Computed properties of Ti2GaAl (Pmmm)

The starting structure is that of TiAl (P4/mmm), with half of the Al replaced by Ga in one ordered arrangement.

GPAW relaxed the cell in PBE, with GPAW's PBE PAW data sets, plane waves to 550 eV, Gaussian smearing of 0.1 eV. That geometry also served for r2SCAN (GPAW). A copy was also relaxed with the machine-learned potential PET-MAD-S 1.6.

Computing times, on virtual CPUs of a shared server
Method | k-points | One run
PBE (GPAW) | 13×9×7 | 97 s on 2 CPUs
r2SCAN (GPAW) | 13×9×7 | 3.2 min on 2 CPUs
PET-MAD-S 1.6 | n/a | under 1 s on 1 CPU
One run is the wall time to compute the 4-atom cell from scratch, at fixed geometry with those k-points, plus any analysis of its bands, orbitals and charges, which differs between methods.

The density of states is a broadened average over interpolated bands, and can be 20% or more from the value at the Fermi level itself. The Fermi velocity is from interpolated bands, which at times puts it 10 to 20% too low.

Property | PBE | PET-MAD-S 1.6 | r2SCAN
Formation energy (eV/atom) | −0.433 | −0.506 | n/a
Volume per atom (Å³) | 16.01 | 15.76 | n/a
Bulk modulus (GPa) | 117 | 111 | n/a
Density of states at E_F (states/eV per atom) | 0.84 | n/a | 0.74
Shear modulus (GPa) | 69 | 68 | n/a
Debye temperature from elasticity (K) | 487 | 483 | n/a
Highest phonon at Γ (cm⁻¹) | 309 | 335 | n/a
Mean Fermi velocity (10⁵ m/s) | 3.2 | n/a | 3.6

It has no band gap in PBE, and the states at the Fermi level are mainly Ti d.

At 0 K, PBE finds no imaginary vibration at the zone centre.

The crystal is orthorhombic (Pmmm). Its primitive cell in extended XYZ format, in Å:
4
Lattice="2.8333 0 0 0 4.0212 0 0 0 5.6216" pbc="T T T"
Al 0 0 0
Ti 1.417 2.011 1.41
Ti 1.417 2.011 4.212
Ga 0 0 2.811